Relaxed structures: Ti2RuCu

In Ti2RuCu, every Cu atom was replaced by Al or Mo. Each began in the structure of Ti2RuCu, and the atoms and the lattice relaxed within its symmetry.

Ti2RuCu (P4/mmm), relaxed in PBE (SIESTA):
{"group": "P4/mmm", "cell": {"a": 3.089, "c": 6.121}, "sites": [["Cu", "1c", 0.5, 0.5, 0], ["Ru", "1d", 0.5, 0.5, 0.5], ["Ti", "2g", 0, 0, 0.2513]]}

Ti2RuAl (P4/mmm), relaxed in r2SCAN (our DFT code):
{"group": "P4/mmm", "cell": {"a": 3.144, "c": 6.125}, "sites": [["Al", "1c", 0.5, 0.5, 0], ["Ru", "1d", 0.5, 0.5, 0.5], ["Ti", "2g", 0, 0, 0.2628]]}

Ti2RuAl (P4/mmm), relaxed in PBE (SIESTA):
{"group": "P4/mmm", "cell": {"a": 3.16, "c": 6.193}, "sites": [["Al", "1c", 0.5, 0.5, 0], ["Ru", "1d", 0.5, 0.5, 0.5], ["Ti", "2g", 0, 0, 0.2635]]}

Ti2RuMo (P4/mmm), relaxed in PBE (SIESTA):
{"group": "P4/mmm", "cell": {"a": 3.112, "c": 6.322}, "sites": [["Mo", "1c", 0.5, 0.5, 0], ["Ru", "1d", 0.5, 0.5, 0.5], ["Ti", "2g", 0, 0, 0.2562]]}

Ti2RuAl (P4/mmm), held on the lattice of Ti2RuCu, relaxed in r2SCAN (our DFT code):
{"group": "P4/mmm", "cell": {"a": 3.077, "c": 6.053}, "sites": [["Al", "1c", 0.5, 0.5, 0], ["Ru", "1d", 0.5, 0.5, 0.5], ["Ti", "2g", 0, 0, 0.2612]]}

Ti2RuAl (P4/mmm), held on the lattice of Ti2RuCu, relaxed in PBE (SIESTA):
{"group": "P4/mmm", "cell": {"a": 3.089, "c": 6.121}, "sites": [["Al", "1c", 0.5, 0.5, 0], ["Ru", "1d", 0.5, 0.5, 0.5], ["Ti", "2g", 0, 0, 0.2615]]}
